Relaxed structures: KLaZr2O6

In KLaZr2O6, every Zr atom was replaced by Ti, Sn or Hf. Each began in the structure of KLaZr2O6, and the atoms and the lattice relaxed within its symmetry.

KLaZr2O6 (Amm2), unstable to distortion according to a learned potential, relaxed in WC (SIESTA):
{"group": "Amm2", "cell": {"a": 8.315, "b": 5.799, "c": 5.823}, "sites": [["K", "2a", 0, 0, 0.0013], ["La", "2b", 0.5, 0, 0.975], ["O", "2a", 0, 0, 0.5087], ["O", "2b", 0.5, 0, 0.5258], ["O", "8f", 0.2832, 0.2466, 0.7608], ["Zr", "4c", 0.2473, 0, 0.5018]]}

KLaTi2O6 (started in Amm2), relaxed in WC (SIESTA):
{"group": "P4/mmm", "cell": {"a": 3.892, "c": 7.82}, "sites": [["K", "1a", 0, 0, 0], ["La", "1b", 0, 0, 0.5], ["O", "1c", 0.5, 0.5, 0], ["O", "1d", 0.5, 0.5, 0.5], ["O", "4i", 0, 0.5, 0.2702], ["Ti", "2h", 0.5, 0.5, 0.243]]}

KLaSn2O6 (started in P4/mmm), unstable to distortion according to a learned potential, relaxed in WC (SIESTA):
{"group": "Cmmm", "cell": {"a": 5.766, "b": 5.766, "c": 8.273}, "sites": [["K", "2d", 0, 0, 0.5], ["La", "2a", 0, 0, 0], ["O", "2b", 0, 0.5, 0], ["O", "2c", 0, 0.5, 0.5], ["O", "8m", 0.25, 0.25, 0.2128], ["Sn", "4l", 0, 0.5, 0.2543]]}

KLaHf2O6 (Amm2), unstable to distortion according to a learned potential, relaxed in WC (SIESTA):
{"group": "Amm2", "cell": {"a": 8.239, "b": 5.76, "c": 5.766}, "sites": [["Hf", "4c", 0.2469, 0, 0.5043], ["K", "2a", 0, 0, 0.0044], ["La", "2b", 0.5, 0, 0.9902], ["O", "2a", 0, 0, 0.5073], ["O", "2b", 0.5, 0, 0.5169], ["O", "8f", 0.2813, 0.249, 0.7576]]}

KLaTi2O6 (Amm2), held on the lattice of KLaZr2O6, relaxed in WC (SIESTA):
{"group": "Amm2", "cell": {"a": 8.315, "b": 5.799, "c": 5.823}, "sites": [["K", "2a", 0, 0, 0.9854], ["La", "2b", 0.5, 0, 0.9614], ["O", "2a", 0, 0, 0.4997], ["O", "2b", 0.5, 0, 0.5439], ["O", "8f", 0.2734, 0.2439, 0.2787], ["Ti", "4c", 0.2429, 0, 0.4762]]}
